Relaxed structures: Li4BaN2

Films of Li4BaN2 with (110) faces were cut to different thicknesses. Each has the bulk's composition, and bare surfaces. Indices refer to the conventional cell of the ordered crystal (I41/amd). The in-plane lattice was held at the bulk's, and all atoms relaxed.

Li4BaN2 (I41/amd), relaxed in PBEsol (VASP):
{"group": "I4_1/amd", "origin": 2, "cell": {"a": 3.833, "c": 28.031}, "sites": [["Ba", "4b", 0, 0.25, 0.375], ["Li", "8e", 0, 0.25, 0.2711], ["Li", "8e", 0, 0.25, 0.7989], ["N", "8e", 0, 0.25, 0.1963]]}

The (110) surface of Li4BaN2 (I41/amd), 4.1 Å film, relaxed in PBEsol (VASP):
21
Lattice="5.4213 0 0 -2.7107 14.0152 0 0 0 15.7104" pbc="T T F"
Li 2.897 0.523 6.457
Ba 3.388 3.504 6.531
Li 3.88 6.485 6.457
Li 1.451 7.415 6.834
Li 2.615 13.608 6.834
N 3.233 8.185 7.002
N 0.833 12.838 7.002
N 2.033 1.774 7.855
N -0.678 5.234 7.855
Li -0.678 7.653 7.855
Li 2.033 9.262 7.855
Ba -0.678 10.511 7.855
Li 2.033 11.761 7.855
Li -0.678 13.37 7.855
N 0.833 8.185 8.708
N -2.188 12.838 8.708
Li 2.615 7.415 8.876
Li 1.451 13.608 8.876
Ba 0.678 3.504 9.179
Li 1.169 0.523 9.254
Li 0.186 6.485 9.254

The (110) surface of Li4BaN2 (I41/amd), 5.4 Å film, relaxed in PBEsol (VASP):
28
Lattice="5.4213 0 0 -2.7107 14.0152 0 0 0 17.0657" pbc="T T F"
Ba -0.678 10.511 5.825
Li 0.791 1.6 6.367
Li 0.565 5.408 6.367
Li 3.741 7.151 6.424
Li 0.325 13.872 6.424
N 3.351 8.907 7.178
N 0.715 12.116 7.178
N 2.11 1.109 7.512
N -0.755 5.898 7.512
Li 1.917 7.867 7.977
Li 2.149 13.156 7.977
Ba 3.388 3.504 8.168
Li -0.616 8.054 8.171
Li -0.74 12.968 8.171
Li 0.74 1.047 8.894
Li 0.616 5.961 8.894
Ba 2.033 10.511 8.897
Li 3.272 0.86 9.089
Li 3.504 6.148 9.089
N 0.755 8.117 9.554
N -2.11 12.906 9.554
N 4.707 1.9 9.888
N 2.07 5.108 9.888
Li 5.096 0.143 10.642
Li 1.681 6.864 10.642
Li -0.565 8.607 10.698
Li -0.791 12.416 10.698
Ba 0.678 3.504 11.24

The (110) surface of Li4BaN2 (I41/amd), 6.8 Å film, relaxed in PBEsol (VASP):
35
Lattice="5.4213 0 0 -2.7107 14.0152 0 0 0 18.4209" pbc="T T F"
Ba -0.678 10.511 5.399
Ba 3.388 3.504 6.475
Li 3.359 0.185 6.666
Li 3.417 6.822 6.666
N -1.669 8.7 6.831
N 0.314 12.322 6.831
Li -0.23 7.363 7.58
Li -1.126 13.66 7.58
Li 2.022 8.759 7.714
Li 2.044 12.264 7.714
N 2.186 1.642 7.758
N -0.83 5.365 7.758
Li -0.755 9.25 8.384
Li -0.601 11.773 8.384
Li 0.678 0.695 9.21
Li 3.388 1.187 9.21
Ba 0.678 3.504 9.21
Li 3.388 5.821 9.21
Li 0.678 6.313 9.21
N 0.678 8.279 9.21
N -2.033 12.743 9.21
Li 2.11 9.25 10.037
Li 1.956 11.773 10.037
N 4.591 1.642 10.663
N 2.186 5.365 10.663
Li -0.667 8.759 10.707
Li -0.688 12.264 10.707
Li 1.585 7.363 10.84
Li 2.481 13.66 10.84
N 3.025 8.7 11.59
N 1.041 12.322 11.59
Li 3.417 0.185 11.755
Li 3.359 6.822 11.755
Ba 3.388 3.504 11.945
Ba 2.033 10.511 13.022
